Relaxed structures: Zn2PBr

Sheets with different numbers of (0001) layers were taken from layered Zn2PBr, stacked as in the bulk. Indices refer to the conventional cell of the ordered crystal (P3m1). Each sheet stands free in vacuum, and its atoms and in-plane lattice relaxed.

A sheet of Zn2PBr (P3m1), 1 layer, relaxed in PBE+D3(BJ) (Quantum ESPRESSO):
4
Lattice="3.9758 0 0 -1.9879 3.4431 0 0 0 16.682" pbc="T T F"
Br 1.988 1.148 6.476
Zn 0 2.295 7.807
P 0 2.295 10.069
Zn 1.988 1.148 10.163

A sheet of Zn2PBr (P3m1), 2 layers, relaxed in PBE+D3(BJ) (Quantum ESPRESSO):
8
Lattice="3.9749 0 0 -1.9875 3.4424 0 0 0 23.5207" pbc="T T F"
Br 1.987 1.147 6.468
Zn 0 2.295 7.793
P 0 2.295 10.051
Zn 1.987 1.147 10.19
Br 1.987 1.147 13.332
Zn 0 2.295 14.645
P 0 2.295 16.907
Zn 1.987 1.147 16.998

A sheet of Zn2PBr (P3m1), 3 layers, relaxed in PBE+D3(BJ) (Quantum ESPRESSO):
12
Lattice="3.9775 0 0 -1.9888 3.4446 0 0 0 30.3594" pbc="T T F"
Br 1.989 1.148 6.458
Zn 0 2.296 7.779
P 0 2.296 10.039
Zn 1.989 1.148 10.205
Br 1.989 1.148 13.321
Zn 0 2.296 14.637
P 0 2.296 16.893
Zn 1.989 1.148 17.041
Br 1.989 1.148 20.168
Zn 0 2.296 21.483
P 0 2.296 23.746
Zn 1.989 1.148 23.84
